Relaxed structures: SnSe

Films of SnSe with (110) faces were cut to different thicknesses. Each has the bulk's composition, and bare surfaces. The in-plane lattice was held at the bulk's, and all atoms relaxed.

The (110) surface of SnSe (Fm-3m), 4.2 Å film, relaxed in PBEsol (VASP):
4
Lattice="4.2054 0 0 0 5.9473 0 0 0 15.0993" pbc="T T F"
Sn 2.103 2.974 6.528
Se 2.103 0 6.805
Se 0 2.974 8.294
Sn 0 0 8.571

The (110) surface of SnSe (Fm-3m), 6.3 Å film, relaxed in PBEsol (VASP):
6
Lattice="4.2054 0 0 0 5.9473 0 0 0 17.1985" pbc="T T F"
Sn 2.103 2.974 6.568
Se 2.103 0 6.665
Sn 0 0 8.599
Se 0 2.974 8.599
Se 2.103 0 10.533
Sn 2.103 2.974 10.63

The (110) surface of SnSe (Fm-3m), 8.4 Å film, relaxed in PBEsol (VASP):
8
Lattice="4.2054 0 0 0 5.9473 0 0 0 19.2978" pbc="T T F"
Sn 2.103 2.974 6.503
Se 2.103 0 6.632
Se 0 2.974 8.299
Sn 0 0 8.427
Sn 2.103 2.974 10.871
Se 2.103 0 10.998
Se 0 2.974 12.666
Sn 0 0 12.795
